Relaxed structures: TiN

One point defect at a time was put into TiN: N vacancy; Ti vacancy. The perfect cell has 48 atoms. Its lattice was held, and the atoms relaxed.

A neutral N vacancy in TiN (P63/mmc), 48-atom cell, relaxed in PBEsol (VASP):
{"group": "R-3", "cell": {"a": 10.084, "c": 15.206}, "sites": [["N", "3b", 0, 0, 0.5], ["N", "6c", 0, 0, 0.1594], ["N", "6c", 0, 0, 0.3318], ["N", "9d", 0, 0.5, 0.5], ["N", "9e", 0, 0.5, 0], ["N", "18f", 0.0005, 0.5006, 0.6665], ["N", "18f", 0.0009, 0.4996, 0.1664], ["Ti", "18f", 0.0003, 0.1718, 0.9136], ["Ti", "18f", 0.0006, 0.1662, 0.2481], ["Ti", "18f", 0.0008, 0.8345, 0.4167], ["Ti", "18f", 0.0009, 0.3353, 0.7491]]}

A neutral Ti vacancy in TiN (P63/mmc), 48-atom cell, relaxed in PBEsol (VASP):
{"group": "R32", "cell": {"a": 10.084, "c": 15.206}, "sites": [["N", "18f", 0.0001, 0.6692, 0.917], ["N", "18f", 0.0006, 0.1726, 0.0854], ["N", "18f", 0.0006, 0.1658, 0.4163], ["N", "18f", 0.0006, 0.1671, 0.25], ["Ti", "6c", 0, 0, 0.3326], ["Ti", "9d", 0, 0.5016, 0], ["Ti", "9e", 0, 0.3308, 0.5], ["Ti", "9e", 0, 0.8324, 0.5], ["Ti", "18f", 0.0004, 0.836, 0.8363], ["Ti", "18f", 0.0054, 0.4993, 0.6655]]}
